Relaxed structures: CaMnIn4S8

In CaMnIn4S8, one In atom in 8 (4-fold site) was replaced by Ti or Ga. All runs used one cell of 28 atoms, in which the atoms and the lattice relaxed.

CaMnIn4S8 (R3m), spin-polarized, not the ground state, relaxed in r2SCAN:
{"group": "R3m", "cell": {"a": 7.787, "c": 18.867}, "sites": [["Ca", "3a", 0, 0, 0.0008], ["In", "3a", 0, 0, 0.7613], ["In", "9b", 0.0094, 0.5047, 0.8822], ["Mn", "3a", 0, 0, 0.3766], ["S", "3a", 0, 0, 0.1405], ["S", "3a", 0, 0, 0.6247], ["S", "9b", 0.027, 0.5135, 0.1331], ["S", "9b", 0.1852, 0.3705, 0.9609]]}

CaMnIn4S8 (R3m), spin-polarized, not the ground state, relaxed in PBEsol:
{"group": "R3m", "cell": {"a": 7.748, "c": 18.606}, "sites": [["Ca", "3a", 0, 0, 0.0012], ["In", "3a", 0, 0, 0.2386], ["In", "9b", 0.171, 0.3419, 0.4513], ["Mn", "3a", 0, 0, 0.6223], ["S", "3a", 0, 0, 0.3762], ["S", "3a", 0, 0, 0.8601], ["S", "9b", 0.0409, 0.5204, 0.3701], ["S", "9b", 0.1824, 0.3649, 0.2016]]}

CaMnIn4S8 (R3m), spin-polarized, not the ground state, relaxed in HSEsol:
{"group": "R3m", "cell": {"a": 7.708, "c": 18.709}, "sites": [["Ca", "3a", 0, 0, 0.001], ["In", "3a", 0, 0, 0.7609], ["In", "9b", 0.0094, 0.5047, 0.8821], ["Mn", "3a", 0, 0, 0.377], ["S", "3a", 0, 0, 0.1408], ["S", "3a", 0, 0, 0.6245], ["S", "9b", 0.0263, 0.5132, 0.1336], ["S", "9b", 0.1852, 0.3704, 0.9604]]}

CaMnIn4S8 (R3m), spin-polarized, not the ground state, relaxed in HSE06:
{"group": "R3m", "cell": {"a": 7.777, "c": 18.904}, "sites": [["Ca", "3a", 0, 0, 0.0013], ["In", "3a", 0, 0, 0.7611], ["In", "9b", 0.0098, 0.5049, 0.8822], ["Mn", "3a", 0, 0, 0.3766], ["S", "3a", 0, 0, 0.141], ["S", "3a", 0, 0, 0.6246], ["S", "9b", 0.0258, 0.5129, 0.1337], ["S", "9b", 0.1849, 0.3699, 0.96]]}

Ti substituting for In (4-fold site) in CaMnIn4S8 (R3m), 1 in 8, spin-polarized, not the ground state, relaxed in r2SCAN:
28
Lattice="-7.7588 0 0 -3.8794 -6.7194 0 3.8794 -2.2398 12.5092" pbc="T T T"
Mn -3.879 -2.24 0.86
Ti -7.759 -4.48 1.734
S -7.759 -6.789 2.454
S -5.758 -3.325 2.454
S -2 -3.325 2.454
S -3.879 -6.719 2.617
In -3.879 -4.539 4.015
In -5.871 -1.09 4.015
In -1.888 -1.09 4.015
S -3.879 -2.24 5.436
S -5.6 -5.726 5.516
S -2.159 -5.726 5.516
S 0 -1.987 5.516
Ca 0 -4.48 6.258
Mn -3.879 -6.719 7.065
In -3.879 -2.24 8.025
S -5.663 -7.749 8.77
S -2.096 -7.749 8.77
S -3.879 -4.66 8.77
S 0 -4.48 8.896
In -5.872 -5.569 10.317
In -1.887 -5.569 10.317
In 0 -2.3 10.317
S -3.879 -6.719 11.81
S 0 -6.457 11.811
S -1.713 -3.491 11.811
S 1.713 -3.491 11.811
Ca -3.879 -2.24 12.506

Ti substituting for In (4-fold site) in CaMnIn4S8 (R3m), 1 in 8, spin-polarized, not the ground state, relaxed in PBEsol:
28
Lattice="-7.7223 0 0 -3.8611 -6.6877 0 3.8611 -2.2292 12.3016" pbc="T T T"
Mn -3.861 -2.229 0.862
Ti -7.722 -4.458 1.709
S -7.722 -6.743 2.361
S -5.744 -3.316 2.361
S -1.978 -3.316 2.361
S -3.861 -6.688 2.547
In -3.861 -4.52 3.941
In -5.845 -1.084 3.941
In -1.877 -1.084 3.941
S -3.861 -2.229 5.306
S -5.554 -5.71 5.462
S -2.168 -5.71 5.462
S 0 -1.955 5.462
Ca -7.722 -4.458 6.104
Mn -3.861 -6.688 6.974
In -3.861 -2.229 7.898
S -5.607 -7.696 8.621
S -2.115 -7.696 8.621
S -3.861 -4.671 8.621
S 0 -4.458 8.736
In -5.844 -5.543 10.15
In -1.878 -5.543 10.15
In 0 -2.29 10.15
S -3.861 -6.688 11.65
S 0 -6.4 11.672
S -1.682 -3.488 11.672
S 1.682 -3.488 11.672
Ca -3.861 -2.229 12.236

Ga substituting for In (4-fold site) in CaMnIn4S8 (R3m), 1 in 8, spin-polarized, not the ground state, relaxed in r2SCAN:
28
Lattice="-7.7551 0 0 -3.8776 -6.7161 0 3.8776 -2.2387 12.4633" pbc="T T T"
Mn -3.878 -2.239 0.842
Ga -7.755 -4.477 1.748
S -7.755 -6.774 2.448
S -5.766 -3.329 2.448
S -1.989 -3.329 2.448
S -3.878 -6.716 2.6
In -3.878 -4.547 3.995
In -5.876 -1.085 3.995
In -1.879 -1.085 3.995
S -3.878 -2.239 5.396
S -5.593 -5.726 5.504
S -2.162 -5.726 5.504
S 0 -1.981 5.504
Ca -7.755 -4.477 6.216
Mn -3.878 -6.716 7.044
In -3.878 -2.239 8
S -5.656 -7.743 8.738
S -2.099 -7.743 8.738
S -3.878 -4.663 8.738
S 0 -4.477 8.853
In -5.871 -5.565 10.287
In -1.884 -5.565 10.287
In 0 -2.302 10.287
S -3.878 -6.716 11.812
S 0 -6.46 11.759
S -1.717 -3.486 11.759
S 1.717 -3.486 11.759
Ca -3.878 -2.239 12.449

Ga substituting for In (4-fold site) in CaMnIn4S8 (R3m), 1 in 8, spin-polarized, not the ground state, relaxed in PBEsol:
28
Lattice="-7.7241 0 0 -3.862 -6.6892 0 3.862 -2.2297 12.2653" pbc="T T T"
Mn -3.862 -2.23 0.865
Ga -7.724 -4.459 1.714
S -7.724 -6.778 2.395
S -5.716 -3.3 2.395
S -2.008 -3.3 2.395
S -3.862 -6.689 2.536
In -3.862 -4.523 3.924
In -5.848 -1.083 3.924
In -1.876 -1.083 3.924
S -3.862 -2.23 5.288
S -5.544 -5.718 5.465
S -2.18 -5.718 5.465
S 0 -1.942 5.465
Ca -7.724 -4.459 6.067
Mn -3.862 -6.689 6.961
In -3.862 -2.23 7.866
S -5.602 -7.694 8.573
S -2.122 -7.694 8.573
S -3.862 -4.68 8.573
S 0 -4.459 8.698
In -5.843 -5.545 10.121
In -1.881 -5.545 10.121
In 0 -2.288 10.121
S -3.862 -6.689 11.597
S 0 -6.406 11.622
S -1.685 -3.486 11.622
S 1.685 -3.486 11.622
Ca -3.862 -2.23 12.189

Ga substituting for In (4-fold site) in CaMnIn4S8 (R3m), 1 in 8, spin-polarized, not the ground state, relaxed in HSEsol:
28
Lattice="-7.6793 0 0 -3.8396 -6.6504 0 3.8396 -2.2168 12.3611" pbc="T T T"
Mn -3.84 -2.217 0.842
Ga -7.679 -4.434 1.734
S -7.679 -6.704 2.438
S -5.713 -3.298 2.438
S -1.966 -3.298 2.438
S -3.84 -6.65 2.583
In -3.84 -4.503 3.962
In -5.819 -1.074 3.962
In -1.86 -1.074 3.962
S -3.84 -2.217 5.348
S -5.541 -5.668 5.446
S -2.138 -5.668 5.446
S 0 -1.964 5.446
Ca -7.679 -4.434 6.172
Mn -3.84 -6.65 6.992
In -3.84 -2.217 7.93
S -5.604 -7.669 8.673
S -2.075 -7.669 8.673
S -3.84 -4.613 8.673
S 0 -4.434 8.788
In -5.813 -5.511 10.202
In -1.866 -5.511 10.202
In 0 -2.279 10.202
S -3.84 -6.65 11.708
S 0 -6.398 11.652
S -1.702 -3.451 11.652
S 1.702 -3.451 11.652
Ca -3.84 -2.217 12.349

Ga substituting for In (4-fold site) in CaMnIn4S8 (R3m), 1 in 8, spin-polarized, not the ground state, relaxed in HSE06:
28
Lattice="-7.7452 0 0 -3.8726 -6.7075 0 3.8726 -2.2358 12.5023" pbc="T T T"
Ca -3.873 -6.708 0.005
Mn -3.873 -2.236 0.839
Ga -7.745 -4.472 1.755
S -7.745 -6.761 2.467
S -5.762 -3.327 2.467
S -1.983 -3.327 2.467
S -3.873 -6.708 2.622
In -3.873 -4.543 4.011
In -5.871 -1.082 4.011
In -1.875 -1.082 4.011
S -3.873 -2.236 5.412
S -5.592 -5.715 5.501
S -2.153 -5.715 5.501
S 0 -1.985 5.501
Ca 0 -4.472 6.253
Mn -3.873 -6.708 7.062
In -3.873 -2.236 8.025
S -5.655 -7.736 8.775
S -2.09 -7.736 8.775
S -3.873 -4.65 8.775
S 0 -4.472 8.893
In -5.866 -5.557 10.319
In -1.88 -5.557 10.319
In 0 -2.301 10.319
S -3.873 -6.708 11.844
S 0 -6.458 11.774
S -1.72 -3.478 11.774
S 1.72 -3.478 11.774
